HfZr3C2Ge2 (Cmm2)

This crystal was derived from SnSi3C2Ge2 (Cmm2; itself made from SiGe by substitution) by replacing Sn by Pb, then replacing Si by Zr, then replacing Pb by Hf.

We optimised the atoms and lattice with plane-wave r2SCAN in VASP, keeping the symmetry. For comparison we relaxed it with PBE (VASP) and the machine-learned potential SevenNet-0.

Computing times, on virtual CPUs of a shared server
Method | k-points | One run
r2SCAN (VASP) | 8×8×7 | 2.9 min on 4 CPUs
PBE (VASP) | 8×8×7 | 4.1 min on 2 CPUs
TPSS (VASP) | 8×8×7 | 4.8 min on 2 CPUs
SevenNet-0 | n/a | under 1 s on 1 CPU
One run is the wall time to compute the 8-atom cell from scratch, at fixed geometry with those k-points, plus any analysis of its bands, orbitals and charges, which differs between methods.

The cell's proportions changed by 29% as it relaxed. A machine-learned potential finds that this structure, once disturbed, distorts and gains at least 624 meV per atom. The density of states is a broadened average over interpolated bands, and can be 20% or more from the value at the Fermi level itself. The formation energy's elemental references include diamond-cubic C.

{"space_group": "Cmm2 (No. 35)", "abc_angstrom": [7.04, 7.38, 6.462], "angles": [90, 90, 90], "sites": [["C", "4e", 0, 0.2663, 0.2554], ["Zr", "4c", 0.25, 0.25, 0.0707], ["Zr", "2b", 0, 0.5, 0.4466], ["Ge", "4d", 0.1818, 0, 0.7557], ["Hf", "2a", 0, 0, 0.3897]]}

At 0 K, SevenNet-0 finds it unstable, with imaginary vibration at the zone centre (down to 39i cm⁻¹).

Method | Formation energy (eV/atom) | Volume per atom (Å³) | Density of states at E_F (states/eV per atom)
r2SCAN | −0.234 | 20.99 | 0.76
PBE | −0.142 | 21.12 | 0.76
SevenNet-0 | −0.237 | 20.79 | n/a

It has no band gap in r2SCAN.